Relaxed structures: Li2TaNbO6

A uniaxial stress strained Li2TaNbO6 along [1-100]. Positive strain is tensile. The atoms and the rest of the lattice relaxed, so that the only stress is the imposed one.

Li2TaNbO6 (R3), +1.5% uniaxial strain along [1-100], relaxed in PBEsol (VASP):
10
Lattice="-1.5062 -4.5818 -2.5625 3.0101 -4.5809 -0.0003 -1.5061 -4.5814 2.5617" pbc="T T T"
O 0.228 -7.811 -1.641
O -1.273 -5.522 -0.93
O 1.468 -5.526 -0.626
Li 0.002 -10.785 -0.007
Ta -0.017 -6.876 0.008
Nb 2.994 -4.594 -0.01
Li -0.001 -3.866 0.007
O -1.549 -7.815 0.632
O 1.331 -7.8 1.01
O -0.182 -5.51 1.553

Li2TaNbO6 (R3), +3% uniaxial strain along [1-100], relaxed in PBEsol (VASP):
10
Lattice="-1.531 -4.5678 -2.5559 3.0523 -4.5645 -0.0002 -1.5305 -4.5672 2.5547" pbc="T T T"
O 0.244 -7.791 -1.631
O -1.278 -5.51 -0.935
O 1.497 -5.516 -0.617
Li -0.002 -10.745 -0.013
Ta -0.036 -6.856 0.017
Nb 3.018 -4.58 -0.019
Li -0.005 -3.845 0.013
O -1.565 -7.797 0.623
O 1.336 -7.766 1.014
O -0.197 -5.483 1.542

Li2TaNbO6 (R3), +4.5% uniaxial strain along [1-100], relaxed in PBEsol (VASP):
10
Lattice="-1.5573 -4.5558 -2.5498 3.093 -4.5488 -0.0001 -1.5562 -4.555 2.5477" pbc="T T T"
O 0.258 -7.773 -1.62
O -1.285 -5.501 -0.942
O 1.526 -5.506 -0.611
Li -0.011 -10.71 -0.018
Ta -0.058 -6.838 0.026
Nb 3.041 -4.567 -0.029
Li -0.012 -3.827 0.02
O -1.582 -7.781 0.616
O 1.339 -7.734 1.019
O -0.214 -5.458 1.529

Li2TaNbO6 (R3), +4.5% uniaxial strain along [1-100], other dimensions held, relaxed in PBEsol (VASP):
10
Lattice="-1.5499 -4.5963 -2.569 3.0999 -4.5963 0 -1.5499 -4.5963 2.569" pbc="T T T"
O 0.281 -7.844 -1.618
O -1.262 -5.548 -0.963
O 1.533 -5.554 -0.597
Li 0.007 -10.829 -0.008
Ta -0.039 -6.902 0.022
Nb 3.057 -4.614 -0.023
Li -0.006 -3.873 0.013
O -1.572 -7.844 0.605
O 1.33 -7.807 1.038
O -0.229 -5.507 1.53
